Co2FePtNi2 (P4mm)

This crystal was modelled from Mn2FePtNi2 (Pmm2; itself made from NiMn by substitution) by replacing Mn by Co.

Structure relaxed by PBEsol in the program VASP. Also run on that structure: MS1 (VASP). Relaxed separately: the machine-learned potential MACE-MPA-0 and r2SCAN (VASP).

Computing times, on virtual CPUs of a shared AMD EPYC server
Method | k-points | One run
PBEsol (VASP) | 13×13×4 | not given
r2SCAN (VASP) | 13×13×4 | not given
MS1 (VASP) | 13×13×4 | not given
MACE-MPA-0 | n/a | under 1 s on 1 CPU
PBEsol+DMFT (w2dynamics) | 18×18×4 | 15 min on 16 CPUs
One run is the wall time to compute the 6-atom cell from scratch, at fixed geometry with those k-points, plus any analysis of its bands, orbitals and charges, which differs between methods. DMFT's k-points and times are for primitive cells, which can have fewer atoms, and one run covers its bands and all the iterations of its loop.

Optical values are for the mean permittivity over polarisations, from direct transitions, broadened by 0.1 eV or more, and lack excitons, local fields and phonons. They have a k-mesh of their own (24×24×8), which can leave them a few per cent off. Free electrons have Gaussian fillings of 0.2 eV here, and an assumed damping of 0.1 eV. In tests on known metals, the reflectance of orange or red light was typically 5 points off, but up to 30 in coloured ones such as copper and gold. In tests on known crystals, the index and extinction at 193 nm were typically 0.1 off, and at times 0.6. MS1 is a meta-GGA “made simple”, with one fitted parameter. Bulk Co2FePtNi2 was computed with parallel spins. At its relaxed geometry under PBEsol, the lower of two antiparallel starts ends about 15 meV per magnetic atom higher, and no other order was tried.

data_Co2FePtNi2
_symmetry_space_group_name_H-M 'P4mm'
_symmetry_Int_Tables_number 99
_cell_length_a 2.558
_cell_length_b 2.558
_cell_length_c 10.536
_cell_angle_alpha 90
_cell_angle_beta 90
_cell_angle_gamma 90
loop_
_atom_site_label
_atom_site_fract_x
_atom_site_fract_y
_atom_site_fract_z
Co1 0 0 0.9988
Co2 0 0 0.6827
Fe1 0 0 0.3183
Ni1 0.5 0.5 0.1562
Ni2 0.5 0.5 0.8414
Pt1 0.5 0.5 0.5026

Property | PBEsol | MACE-MPA-0 | r2SCAN | MS1
Formation energy (eV/atom) | 0.003 | −0.004 | −0.056 | n/a
Spin moment per atom (μB) | 1.29 | n/a | 1.43 | 1.36
Volume per atom (Å³) | 11.49 | 12.10 | 11.87 | n/a
Reflectance at 589 nm (%) | 68.5 | n/a | 64.8 | 65.4
Refractive index at 589 nm | 2.78 | n/a | 3.00 | 2.93
Extinction coefficient at 193 nm | 1.81 | n/a | 1.85 | 1.76
Bulk modulus (GPa) | n/a | 202 | n/a | n/a

It has no band gap in PBEsol, and the states at the Fermi level are mainly Co d and Ni d. Dynamical mean-field theory (PBEsol+DMFT in w2dynamics; U = 7.3 eV and J = 0.88 eV on Co d; U = 6.6 eV and J = 0.82 eV on Fe d; U = 8.5 eV and J = 0.93 eV on Ni d) describes the paramagnet at 600 K. Such results depend on U and J. The paramagnet is a bad metal, in which d electrons of Fe scatter too strongly to form quasiparticles, so it has no mass enhancement. It has unscreened d moments of up to 2.4 μB.

At 0 K, MACE-MPA-0 finds no imaginary vibration at the zone centre.